Ta3CoNi2Si3 (P3m1)

This crystal was derived from V3CoNi2Si3 (P3m1; itself made from NiSi2 by substitution) by replacing V by Ta.

How was it computed?
VASP relaxed the cell in r2SCAN, with PBE PAW potentials (Si, Co, Ni, Ta_pv), a 500 eV cutoff, Gaussian smearing of 0.1 eV. A copy was also relaxed with PBEsol (VASP) and the machine-learned potential SevenNet-0.

Computing times, on virtual CPUs of a shared Intel Xeon server
Method | k-points | One run
r2SCAN (VASP) | 10×10×3 | not given
r2SCAN (GPAW) | 10×10×3 | 11 min on 8 CPUs
PBEsol (VASP) | 10×10×3 | not given
TPSS (VASP) | 10×10×3 | not given
MN15-L (VASP) | 10×10×3 | not given
SevenNet-0 | n/a | under 1 s on 1 CPU
One run is the wall time to compute the 9-atom cell from scratch, at fixed geometry with those k-points, plus any analysis of its bands, orbitals and charges, which differs between methods.

The properties listed below are for a state with no moment on Co or Ni. The density of states is a broadened average over interpolated bands, and can be 20% or more from the value at the Fermi level itself.

Where are the atoms?
The crystal is trigonal, P3m1 (No. 156), with a = 3.831 Å, c = 10.601 Å. Its sites are Si 1a (0, 0, 0.2707), 1c (2/3, 1/3, 0.5626), 1b (1/3, 2/3, 0.4164); Ta 1a (0, 0, 0.7351), 1c (2/3, 1/3, 0.1083), 1b (1/3, 2/3, 0.9063); Co 1c (2/3, 1/3, 0.3413); Ni 1a (0, 0, 0.0263), 1b (1/3, 2/3, 0.6330).

What does the calculation predict?
Formation energy (eV/atom): r2SCAN gives −0.103, PBEsol gives −0.166, SevenNet-0 gives −0.195
Volume per atom (Å³): r2SCAN gives 14.97, PBEsol gives 14.81, SevenNet-0 gives 15.05
Density of states at E_F (states/eV per atom): r2SCAN gives 0.55, PBEsol gives 0.57

It has no band gap in r2SCAN, and the states at the Fermi level are mainly Ta d and Ni d.

What is known of its stability?
At 0 K, SevenNet-0 finds it unstable against strain.